Trigonal LaGaAlSb3 from first principles

LaGaAlSb3 was built from InGaAlSb3 (P3m1; itself made from GaSb by substitution) by replacing In by La.

PBEsol: plane-wave DFT (VASP), gave the structure
PET-MAD-S 1.6: machine-learned potential, relaxed for itself
PBE+D3(BJ): plane-wave DFT (GPAW), at the PBEsol geometry

Computing times, on virtual CPUs of a shared server
Method | k-points | One run
PBEsol (VASP) | 10×10×4 | not given
PBE+D3(BJ) (GPAW) | 10×10×4 | 4.2 min on 2 CPUs
PET-MAD-S 1.6 | n/a | under 1 s on 1 CPU
One run is the wall time to compute the 6-atom cell from scratch, at fixed geometry with those k-points, plus any analysis of its bands, orbitals and charges, which differs between methods.

A machine-learned potential finds that this structure, once disturbed, distorts and gains at least 118 meV per atom.

Property | Method and value
Band gap (eV) | PBEsol gives 0.27, PBE+D3(BJ) gives 0.35
Formation energy (eV/atom) | PBEsol gives −0.178, PET-MAD-S 1.6 gives −0.344
Volume per atom (Å³) | PBEsol gives 33.74, PET-MAD-S 1.6 gives 34.53
Bulk modulus (GPa) | PET-MAD-S 1.6 gives 41
Harmonic-mean electron mass (m_e) | PBE+D3(BJ) gives 0.055
Harmonic-mean hole mass (m_e) | PBE+D3(BJ) gives 0.18

At 0 K, PET-MAD-S 1.6 finds no imaginary vibration in a supercell of 24 atoms.

The crystal is trigonal (P3m1). Its primitive cell in extended XYZ format, in Å:
6
Lattice="4.4301 0 0 -2.2151 3.8366 0 0 0 11.9106" pbc="T T T"
Al 0 2.558 3.764
Ga 0 0 0.268
La 2.215 1.279 8.062
Sb 2.215 1.279 11.287
Sb 0 2.558 6.434
Sb 0 0 2.939

La has 4 Sb at 3.03 to 3.22 Å; Al has 4 Sb at 2.67 to 2.69 Å; Ga has 4 Sb at 2.67 to 2.71 Å.